Relaxed structures: GaSnSe3

Biaxial strain was applied to GaSnSe3 in the (0001) plane. Positive strain is tensile. Indices refer to the conventional cell of the ordered crystal (P-31m). The atoms and the rest of the lattice relaxed, so that the only stress is the imposed one.

GaSnSe3 (P-31m), relaxed in r2SCAN+rVV10 (VASP):
{"group": "P-31m", "cell": {"a": 6.609, "c": 6.843}, "sites": [["Ga", "2c", "1/3", "2/3", 0], ["Se", "6k", 0, 0.3833, 0.2446], ["Sn", "2e", 0, 0, 0.1966]]}

GaSnSe3 (P-31m), relaxed in HSE06+D3(BJ) (our DFT code):
{"group": "P-31m", "cell": {"a": 6.523, "c": 6.64}, "sites": [["Ga", "2c", "1/3", "2/3", 0], ["Se", "6k", 0, 0.3842, 0.2506], ["Sn", "2e", 0, 0, 0.201]]}

GaSnSe3 (P-31m), -0.75% biaxial strain in the (0001) plane, relaxed in r2SCAN+D3(BJ) (our DFT code):
{"group": "P-31m", "cell": {"a": 6.552, "c": 6.877}, "sites": [["Ga", "2c", "1/3", "2/3", 0], ["Se", "6k", 0, 0.3844, 0.2443], ["Sn", "2e", 0, 0, 0.1957]]}

GaSnSe3 (P-31m), -0.75% biaxial strain in the (0001) plane, relaxed in rVV10 (our DFT code):
{"group": "P-31m", "cell": {"a": 6.7, "c": 6.888}, "sites": [["Ga", "2c", "1/3", "2/3", 0], ["Se", "6k", 0, 0.3846, 0.2513], ["Sn", "2e", 0, 0, 0.2007]]}

GaSnSe3 (P-31m), -0.75% biaxial strain in the (0001) plane, relaxed in r2SCAN+rVV10 (VASP):
{"group": "P-31m", "cell": {"a": 6.559, "c": 6.878}, "sites": [["Ga", "2c", "1/3", "2/3", 0], ["Se", "6k", 0, 0.3847, 0.2447], ["Sn", "2e", 0, 0, 0.1956]]}

GaSnSe3 (P-31m), -0.75% biaxial strain in the (0001) plane, relaxed in HSE06+D3(BJ) (our DFT code):
{"group": "P-31m", "cell": {"a": 6.474, "c": 6.664}, "sites": [["Ga", "2c", "1/3", "2/3", 0], ["Se", "6k", 0, 0.3857, 0.251], ["Sn", "2e", 0, 0, 0.2002]]}

GaSnSe3 (P-31m), +0.75% biaxial strain in the (0001) plane, relaxed in r2SCAN+D3(BJ) (our DFT code):
{"group": "P-31m", "cell": {"a": 6.651, "c": 6.823}, "sites": [["Ga", "2c", "1/3", "2/3", 0], ["Se", "6k", 0, 0.3818, 0.2435], ["Sn", "2e", 0, 0, 0.1974]]}

GaSnSe3 (P-31m), +0.75% biaxial strain in the (0001) plane, relaxed in rVV10 (our DFT code):
{"group": "P-31m", "cell": {"a": 6.802, "c": 6.826}, "sites": [["Ga", "2c", "1/3", "2/3", 0], ["Se", "6k", 0, 0.3819, 0.2511], ["Sn", "2e", 0, 0, 0.2027]]}

GaSnSe3 (P-31m), +0.75% biaxial strain in the (0001) plane, relaxed in r2SCAN+rVV10 (VASP):
{"group": "P-31m", "cell": {"a": 6.658, "c": 6.806}, "sites": [["Ga", "2c", "1/3", "2/3", 0], ["Se", "6k", 0, 0.3819, 0.2445], ["Sn", "2e", 0, 0, 0.1978]]}

GaSnSe3 (P-31m), +0.75% biaxial strain in the (0001) plane, relaxed in HSE06+D3(BJ) (our DFT code):
{"group": "P-31m", "cell": {"a": 6.571, "c": 6.615}, "sites": [["Ga", "2c", "1/3", "2/3", 0], ["Se", "6k", 0, 0.3828, 0.2501], ["Sn", "2e", 0, 0, 0.2018]]}

GaSnSe3 (P-31m), +1.5% biaxial strain in the (0001) plane, relaxed in r2SCAN+D3(BJ) (our DFT code):
{"group": "P-31m", "cell": {"a": 6.701, "c": 6.793}, "sites": [["Ga", "2c", "1/3", "2/3", 0], ["Se", "6k", 0, 0.3804, 0.2433], ["Sn", "2e", 0, 0, 0.1984]]}

GaSnSe3 (P-31m), +1.5% biaxial strain in the (0001) plane, relaxed in rVV10 (our DFT code):
{"group": "P-31m", "cell": {"a": 6.852, "c": 6.792}, "sites": [["Ga", "2c", "1/3", "2/3", 0], ["Se", "6k", 0, 0.3806, 0.2511], ["Sn", "2e", 0, 0, 0.2039]]}

GaSnSe3 (P-31m), +1.5% biaxial strain in the (0001) plane, relaxed in r2SCAN+rVV10 (VASP):
{"group": "P-31m", "cell": {"a": 6.708, "c": 6.772}, "sites": [["Ga", "2c", "1/3", "2/3", 0], ["Se", "6k", 0, 0.3806, 0.2444], ["Sn", "2e", 0, 0, 0.1989]]}

GaSnSe3 (P-31m), +1.5% biaxial strain in the (0001) plane, relaxed in HSE06+D3(BJ) (our DFT code):
{"group": "P-31m", "cell": {"a": 6.62, "c": 6.59}, "sites": [["Ga", "2c", "1/3", "2/3", 0], ["Se", "6k", 0, 0.3814, 0.2497], ["Sn", "2e", 0, 0, 0.2025]]}

GaSnSe3 (P-31m), +1.5% biaxial strain in the (0001) plane, relaxed in LDA (CP2K):
{"group": "P-31m", "cell": {"a": 6.626, "c": 6.675}, "sites": [["Ga", "2c", "1/3", "2/3", 0], ["Se", "6k", 0, 0.3817, 0.2475], ["Sn", "2e", 0, 0, 0.1984]]}

GaSnSe3 (P-31m), +1.5% biaxial strain in the (0001) plane, other dimensions held, relaxed in r2SCAN+D3(BJ) (our DFT code):
{"group": "P-31m", "cell": {"a": 6.701, "c": 6.851}, "sites": [["Ga", "2c", "1/3", "2/3", 0], ["Se", "6k", 0, 0.3805, 0.2417], ["Sn", "2e", 0, 0, 0.1967]]}

GaSnSe3 (P-31m), +1.5% biaxial strain in the (0001) plane, other dimensions held, relaxed in rVV10 (our DFT code):
{"group": "P-31m", "cell": {"a": 6.852, "c": 6.858}, "sites": [["Ga", "2c", "1/3", "2/3", 0], ["Se", "6k", 0, 0.3806, 0.2493], ["Sn", "2e", 0, 0, 0.2021]]}

GaSnSe3 (P-31m), +1.5% biaxial strain in the (0001) plane, other dimensions held, relaxed in r2SCAN+rVV10 (VASP):
{"group": "P-31m", "cell": {"a": 6.708, "c": 6.842}, "sites": [["Ga", "2c", "1/3", "2/3", 0], ["Se", "6k", 0, 0.3806, 0.2424], ["Sn", "2e", 0, 0, 0.1969]]}

GaSnSe3 (P-31m), +1.5% biaxial strain in the (0001) plane, other dimensions held, relaxed in HSE06+D3(BJ) (our DFT code):
{"group": "P-31m", "cell": {"a": 6.62, "c": 6.64}, "sites": [["Ga", "2c", "1/3", "2/3", 0], ["Se", "6k", 0, 0.3815, 0.2483], ["Sn", "2e", 0, 0, 0.2012]]}
